Relaxed structures: TiSnS3Se

One point defect at a time was put into TiSnS3Se: Se-on-S antisite (site 1 of 6); Ti-on-Sn antisite (next to 6 S). The perfect cell has 36 atoms. Its lattice was held, and the atoms relaxed.

A neutral Se-on-S antisite (site 1 of 6) in TiSnS3Se (P3m1), 36-atom cell, relaxed in r2SCAN+D3(BJ):
{"group": "P31m", "cell": {"a": 6.205, "c": 23.826}, "sites": [["S", "1a", 0, 0, 0.631], ["S", "2b", "1/3", "2/3", 0.1157], ["S", "2b", "1/3", "2/3", 0.631], ["S", "3c", 0, 0.3327, 0.8701], ["S", "3c", 0, 0.6653, 0.2435], ["S", "3c", 0, 0.6659, 0.7584], ["S", "3c", 0, 0.6666, 0.5061], ["Se", "1a", 0, 0, 0.1225], ["Se", "3c", 0, 0.3324, 0.3752], ["Se", "3c", 0, 0.6698, 0.9969], ["Sn", "1a", 0, 0, 0.3058], ["Sn", "2b", "1/3", "2/3", 0.3065], ["Sn", "3c", 0, 0.3334, 0.5687], ["Ti", "1a", 0, 0, 0.8122], ["Ti", "2b", "1/3", "2/3", 0.8155], ["Ti", "3c", 0, 0.3387, 0.0614]]}

A neutral Se-on-S antisite (site 1 of 6) in TiSnS3Se (P3m1), 36-atom cell, relaxed in rVV10:
{"group": "P31m", "cell": {"a": 6.308, "c": 23.726}, "sites": [["S", "1a", 0, 0, 0.3675], ["S", "2b", "1/3", "2/3", 0.3672], ["S", "2b", "1/3", "2/3", 0.8835], ["S", "3c", 0, 0.3335, 0.4957], ["S", "3c", 0, 0.335, 0.7578], ["S", "3c", 0, 0.3352, 0.2429], ["S", "3c", 0, 0.6676, 0.1301], ["Se", "1a", 0, 0, 0.8764], ["Se", "3c", 0, 0.3296, 0.0042], ["Se", "3c", 0, 0.6679, 0.6221], ["Sn", "1a", 0, 0, 0.6938], ["Sn", "2b", "1/3", "2/3", 0.6929], ["Sn", "3c", 0, 0.6665, 0.4312], ["Ti", "1a", 0, 0, 0.1937], ["Ti", "2b", "1/3", "2/3", 0.1829], ["Ti", "3c", 0, 0.6601, 0.9379]]}

A neutral Ti-on-Sn antisite (next to 6 S) in TiSnS3Se (P3m1), 36-atom cell, spin-polarized, relaxed in r2SCAN+D3(BJ):
{"group": "P31m", "cell": {"a": 6.205, "c": 23.826}, "sites": [["S", "1a", 0, 0, 0.8695], ["S", "2b", "1/3", "2/3", 0.8695], ["S", "3c", 0, 0.315, 0.5081], ["S", "3c", 0, 0.3333, 0.7576], ["S", "3c", 0, 0.3334, 0.243], ["S", "3c", 0, 0.6667, 0.1172], ["S", "3c", 0, 0.6722, 0.629], ["Se", "1a", 0, 0, 0.3748], ["Se", "2b", "1/3", "2/3", 0.375], ["Se", "3c", 0, "1/3", 0.9984], ["Sn", "2b", "1/3", "2/3", 0.565], ["Sn", "3c", 0, 0.6666, 0.306], ["Ti", "1a", 0, 0, 0.0638], ["Ti", "1a", 0, 0, 0.5767], ["Ti", "2b", "1/3", "2/3", 0.0638], ["Ti", "3c", 0, 0.6667, 0.8135]]}

A neutral Ti-on-Sn antisite (next to 6 S) in TiSnS3Se (P3m1), 36-atom cell, spin-polarized, relaxed in rVV10:
{"group": "P31m", "cell": {"a": 6.308, "c": 23.726}, "sites": [["S", "1a", 0, 0, 0.1303], ["S", "2b", "1/3", "2/3", 0.1303], ["S", "3c", 0, 0.3258, 0.3697], ["S", "3c", 0, 0.3333, 0.8823], ["S", "3c", 0, 0.6666, 0.7584], ["S", "3c", 0, 0.6667, 0.2432], ["S", "3c", 0, 0.6905, 0.4934], ["Se", "1a", 0, 0, 0.6224], ["Se", "2b", "1/3", "2/3", 0.6222], ["Se", "3c", 0, 0.6667, 0.0029], ["Sn", "2b", "1/3", "2/3", 0.4364], ["Sn", "3c", 0, 0.3334, 0.6936], ["Ti", "1a", 0, 0, 0.4205], ["Ti", "1a", 0, 0, 0.9355], ["Ti", "2b", "1/3", "2/3", 0.9356], ["Ti", "3c", 0, 0.3332, 0.1871]]}
